Relaxed structures: Ta4FeP

Superlattices of Ta4FeP and Ta4MnP were built with (001) interfaces. Each has n planes of Fe and then n of Mn, and n was varied. Each stands free: its atoms and lattice relaxed, so the two kinds of layer share one in-plane lattice. The two pure crystals are given unstrained, in the same structure.

Ta4FeP (P4/mcc), relaxed in PBEsol (GPAW):
{"group": "P4/mcc", "cell": {"a": 6.059, "c": 5.031}, "sites": [["Fe", "2a", 0, 0, 0.25], ["P", "2c", 0.5, 0.5, 0.25], ["Ta", "8m", 0.1572, 0.3308, 0]]}
